Relaxed structures: CsYCl2Br2

In CsYCl2Br2, every Y atom was replaced by Al or Lu. Each began in the structure of CsYCl2Br2, and the atoms and the lattice relaxed within its symmetry.

CsAlCl2Br2 (R3m), unstable to distortion according to a learned potential, relaxed in PBEsol (GPAW):
{"group": "R3m", "cell": {"a": 5.085, "c": 23.862}, "sites": [["Al", "3a", 0, 0, 0.4972], ["Br", "3a", 0, 0, 0.1567], ["Br", "3a", 0, 0, 0.5952], ["Cl", "3a", 0, 0, 0.4055], ["Cl", "3a", 0, 0, 0.8412], ["Cs", "3a", 0, 0, 0.0041]]}

CsLuCl2Br2 (R3m), unstable to distortion according to a learned potential, relaxed in PBEsol (GPAW):
{"group": "R3m", "cell": {"a": 5.013, "c": 26.768}, "sites": [["Br", "3a", 0, 0, 0.4013], ["Br", "3a", 0, 0, 0.8546], ["Cl", "3a", 0, 0, 0.1505], ["Cl", "3a", 0, 0, 0.5969], ["Cs", "3a", 0, 0, 0.9949], ["Lu", "3a", 0, 0, 0.5018]]}
